Relaxed structures: Ca3SnO

In Ca3SnO, one O atom in 7 was replaced by Cl or Se. All runs used one cell of 35 atoms, in which the atoms and the lattice relaxed.

Ca3SnO (Pm-3m), relaxed in r2SCAN:
{"group": "Pm-3m", "cell": {"a": 4.817}, "sites": [["Ca", "3c", 0, 0.5, 0.5], ["O", "1b", 0.5, 0.5, 0.5], ["Sn", "1a", 0, 0, 0]]}

Ca3SnO (Pm-3m), relaxed in r2SCAN+D3(BJ):
{"group": "Pm-3m", "cell": {"a": 4.788}, "sites": [["Ca", "3c", 0, 0.5, 0.5], ["O", "1b", 0.5, 0.5, 0.5], ["Sn", "1a", 0, 0, 0]]}

Cl substituting for O in Ca3SnO (Pm-3m), 1 in 7, relaxed in r2SCAN:
{"group": "R-3", "cell": {"a": 18.248, "c": 8.45}, "sites": [["Ca", "9e", 0, 0.5, 0], ["Ca", "18f", 0.022, 0.6197, 0.3341], ["Ca", "18f", 0.0251, 0.1293, 0.317], ["Ca", "18f", 0.0733, 0.8556, 0.9993], ["Cl", "3b", 0, 0, 0.5], ["O", "18f", 0.0481, 0.2409, 0.1628], ["Sn", "3a", 0, 0, 0], ["Sn", "18f", 0.0472, 0.2367, 0.6659]]}

Cl substituting for O in Ca3SnO (Pm-3m), 1 in 7, relaxed in PBEsol:
{"group": "R-3", "cell": {"a": 18.085, "c": 8.373}, "sites": [["Ca", "9e", 0, 0.5, 0], ["Ca", "18f", 0.0221, 0.6197, 0.3343], ["Ca", "18f", 0.0252, 0.1291, 0.3174], ["Ca", "18f", 0.0733, 0.8556, 0.9994], ["Cl", "3b", 0, 0, 0.5], ["O", "18f", 0.0481, 0.241, 0.1626], ["Sn", "3a", 0, 0, 0], ["Sn", "18f", 0.0472, 0.2365, 0.6657]]}

Cl substituting for O in Ca3SnO (Pm-3m), 1 in 7, relaxed in r2SCAN+D3(BJ):
{"group": "R-3", "cell": {"a": 18.131, "c": 8.395}, "sites": [["Ca", "9e", 0, 0.5, 0], ["Ca", "18f", 0.0221, 0.6198, 0.3344], ["Ca", "18f", 0.0251, 0.1292, 0.3172], ["Ca", "18f", 0.0733, 0.8556, 0.9994], ["Cl", "3b", 0, 0, 0.5], ["O", "18f", 0.0481, 0.241, 0.1625], ["Sn", "3a", 0, 0, 0], ["Sn", "18f", 0.0472, 0.2366, 0.6658]]}

Se substituting for O in Ca3SnO (Pm-3m), 1 in 7, relaxed in r2SCAN:
{"group": "R-3", "cell": {"a": 18.342, "c": 8.493}, "sites": [["Ca", "9e", 0, 0.5, 0], ["Ca", "18f", 0.022, 0.6196, 0.3339], ["Ca", "18f", 0.0253, 0.1294, 0.3165], ["Ca", "18f", 0.0729, 0.8552, 0.9994], ["O", "18f", 0.049, 0.2418, 0.1617], ["Se", "3b", 0, 0, 0.5], ["Sn", "3a", 0, 0, 0], ["Sn", "18f", 0.0478, 0.2393, 0.6675]]}

Se substituting for O in Ca3SnO (Pm-3m), 1 in 7, relaxed in PBEsol:
{"group": "R-3", "cell": {"a": 18.176, "c": 8.414}, "sites": [["Ca", "9e", 0, 0.5, 0], ["Ca", "18f", 0.0221, 0.6196, 0.3343], ["Ca", "18f", 0.0253, 0.1296, 0.3167], ["Ca", "18f", 0.0729, 0.8552, 0.9995], ["O", "18f", 0.0489, 0.242, 0.1613], ["Se", "3b", 0, 0, 0.5], ["Sn", "3a", 0, 0, 0], ["Sn", "18f", 0.0477, 0.2387, 0.6671]]}

Se substituting for O in Ca3SnO (Pm-3m), 1 in 7, relaxed in r2SCAN+D3(BJ):
{"group": "R-3", "cell": {"a": 18.226, "c": 8.439}, "sites": [["Ca", "9e", 0, 0.5, 0], ["Ca", "18f", 0.0222, 0.6197, 0.3343], ["Ca", "18f", 0.0253, 0.1294, 0.3166], ["Ca", "18f", 0.0729, 0.8552, 0.9995], ["O", "18f", 0.049, 0.242, 0.1613], ["Se", "3b", 0, 0, 0.5], ["Sn", "3a", 0, 0, 0], ["Sn", "18f", 0.0478, 0.2391, 0.6673]]}

Se substituting for O in Ca3SnO (Pm-3m), 1 in 7, relaxed in HSE06:
{"group": "R-3", "cell": {"a": 18.378, "c": 8.511}, "sites": [["Ca", "9e", 0, 0.5, 0], ["Ca", "18f", 0.0218, 0.6194, 0.3333], ["Ca", "18f", 0.0253, 0.1294, 0.3166], ["Ca", "18f", 0.0729, 0.8552, 0.9993], ["O", "18f", 0.049, 0.2417, 0.162], ["Se", "3b", 0, 0, 0.5], ["Sn", "3a", 0, 0, 0], ["Sn", "18f", 0.0478, 0.2393, 0.6675]]}

Se substituting for O in Ca3SnO (Pm-3m), 1 in 7, relaxed in HSE12:
{"group": "R-3", "cell": {"a": 18.361, "c": 8.503}, "sites": [["Ca", "9e", 0, 0.5, 0], ["Ca", "18f", 0.0218, 0.6194, 0.3333], ["Ca", "18f", 0.0254, 0.1295, 0.3165], ["Ca", "18f", 0.0728, 0.8552, 0.9993], ["O", "18f", 0.049, 0.2417, 0.162], ["Se", "3b", 0, 0, 0.5], ["Sn", "3a", 0, 0, 0], ["Sn", "18f", 0.0478, 0.2393, 0.6675]]}
